Relaxed structures: HfTaS2Se2

Superlattices of HfTaS2Se2 and HfTaTe2Se2 were built with (100) interfaces. Each has n planes of S and then n of Te, and n was varied. Indices refer to the conventional cell of the ordered crystal (Cm). On the hexagonal axes of the simpler crystal in which Hf and Ta aren't told apart, (100) is of the type {0001}. Each stands free: its atoms and lattice relaxed, so the two kinds of layer share one in-plane lattice. The two pure crystals are given unstrained, in the same structure.

HfTaS2Se2 (Cm), relaxed in r2SCAN+rVV10:
{"group": "Cm", "cell": {"a": 13.599, "b": 3.537, "c": 6.164, "beta": 116.68}, "sites": [["Hf", "2a", 0.4924, 0.5, 0.9928], ["S", "2a", 0.3749, 0, 0.6991], ["S", "2a", 0.3768, 0.5, 0.2195], ["Se", "2a", 0.1298, 0, 0.7918], ["Se", "2a", 0.1298, 0.5, 0.3009], ["Ta", "2a", 0.4964, 0, 0.496]]}

HfTaS2Se2 (Cm), relaxed in rVV10:
{"group": "Cm", "cell": {"a": 13.634, "b": 3.58, "c": 6.235, "beta": 116.97}, "sites": [["Hf", "2a", 0.4916, 0.5, 0.992], ["S", "2a", 0.3732, 0, 0.6976], ["S", "2a", 0.3749, 0.5, 0.2176], ["Se", "2a", 0.132, 0.5, 0.3027], ["Se", "2a", 0.1321, 0, 0.7946], ["Ta", "2a", 0.4961, 0, 0.4955]]}

HfTaTeSSe2 (Pm), 1 + 1 superlattice, relaxed in rVV10:
{"group": "Pm", "cell": {"a": 6.364, "b": 3.667, "c": 12.671, "beta": 90.03}, "sites": [["Hf", "1a", 0.9994, 0, 0.9832], ["Hf", "1b", 0.5, 0.5, 0.5201], ["S", "1a", 0.6574, 0, 0.8738], ["S", "1b", 0.1754, 0.5, 0.8726], ["Se", "1a", 0.326, 0, 0.6438], ["Se", "1a", 0.3373, 0, 0.1153], ["Se", "1b", 0.8282, 0.5, 0.1155], ["Se", "1b", 0.8413, 0.5, 0.6421], ["Ta", "1a", 0.9994, 0, 0.5153], ["Ta", "1b", 0.5011, 0.5, 0.9873], ["Te", "1a", 0.6697, 0, 0.3649], ["Te", "1b", 0.1649, 0.5, 0.366]]}

HfTaTeSSe2 (Pm), 2 + 2 superlattice, relaxed in r2SCAN+rVV10:
{"group": "Pm", "cell": {"a": 6.287, "b": 3.62, "c": 25.319, "beta": 90.05}, "sites": [["Hf", "1a", 0.0002, 0, 0.5162], ["Hf", "1a", 0.9994, 0, 0.9856], ["Hf", "1b", 0.4993, 0.5, 0.2535], ["Hf", "1b", 0.5, 0.5, 0.7484], ["S", "1a", 0.6569, 0, 0.9315], ["S", "1a", 0.6767, 0, 0.6933], ["S", "1b", 0.1579, 0.5, 0.694], ["S", "1b", 0.1757, 0.5, 0.9307], ["Se", "1a", 0.3255, 0, 0.3147], ["Se", "1a", 0.3281, 0, 0.813], ["Se", "1a", 0.3373, 0, 0.0505], ["Se", "1a", 0.3422, 0, 0.576], ["Se", "1b", 0.8262, 0.5, 0.577], ["Se", "1b", 0.8275, 0.5, 0.0505], ["Se", "1b", 0.8384, 0.5, 0.8131], ["Se", "1b", 0.841, 0.5, 0.3136], ["Ta", "1a", 0.001, 0, 0.7502], ["Ta", "1a", 0.9989, 0, 0.2513], ["Ta", "1b", 0.4998, 0.5, 0.5138], ["Ta", "1b", 0.5002, 0.5, 0.9875], ["Te", "1a", 0.665, 0, 0.4404], ["Te", "1a", 0.6691, 0, 0.1774], ["Te", "1b", 0.1638, 0.5, 0.1779], ["Te", "1b", 0.17, 0.5, 0.4399]]}

HfTaTeSSe2 (Pm), 2 + 2 superlattice, relaxed in rVV10:
{"group": "Pm", "cell": {"a": 6.364, "b": 3.666, "c": 25.342, "beta": 90.02}, "sites": [["Hf", "1a", 0.0004, 0, 0.5167], ["Hf", "1a", 0.9992, 0, 0.9849], ["Hf", "1b", 0.4996, 0.5, 0.7482], ["Hf", "1b", 0.4997, 0.5, 0.2534], ["S", "1a", 0.6568, 0, 0.9304], ["S", "1a", 0.6761, 0, 0.6929], ["S", "1b", 0.1576, 0.5, 0.6934], ["S", "1b", 0.1752, 0.5, 0.9297], ["Se", "1a", 0.326, 0, 0.3156], ["Se", "1a", 0.3281, 0, 0.8141], ["Se", "1a", 0.3367, 0, 0.0511], ["Se", "1a", 0.342, 0, 0.5776], ["Se", "1b", 0.8266, 0.5, 0.5785], ["Se", "1b", 0.8277, 0.5, 0.0511], ["Se", "1b", 0.8376, 0.5, 0.8142], ["Se", "1b", 0.8408, 0.5, 0.3146], ["Ta", "1a", 0.0011, 0, 0.7503], ["Ta", "1a", 0.9989, 0, 0.251], ["Ta", "1b", 0.4999, 0.5, 0.5142], ["Ta", "1b", 0.5005, 0.5, 0.987], ["Te", "1a", 0.6656, 0, 0.4396], ["Te", "1a", 0.6692, 0, 0.1759], ["Te", "1b", 0.1644, 0.5, 0.1765], ["Te", "1b", 0.1701, 0.5, 0.4392]]}

HfTaTe2Se2 (Cm), relaxed in r2SCAN+rVV10:
{"group": "Cm", "cell": {"a": 14.586, "b": 3.706, "c": 6.444, "beta": 116.05}, "sites": [["Hf", "2a", 0.0111, 0, 0.0109], ["Se", "2a", 0.1236, 0, 0.7813], ["Se", "2a", 0.1258, 0.5, 0.3008], ["Ta", "2a", 0.0057, 0.5, 0.5065], ["Te", "2a", 0.3666, 0, 0.6972], ["Te", "2a", 0.3672, 0.5, 0.2034]]}

HfTaTe2Se2 (Cm), relaxed in rVV10:
{"group": "Cm", "cell": {"a": 14.647, "b": 3.753, "c": 6.522, "beta": 116.31}, "sites": [["Hf", "2a", 0.0112, 0, 0.0109], ["Se", "2a", 0.1257, 0, 0.7837], ["Se", "2a", 0.1278, 0.5, 0.3024], ["Ta", "2a", 0.0058, 0.5, 0.5068], ["Te", "2a", 0.3645, 0, 0.6953], ["Te", "2a", 0.365, 0.5, 0.2009]]}
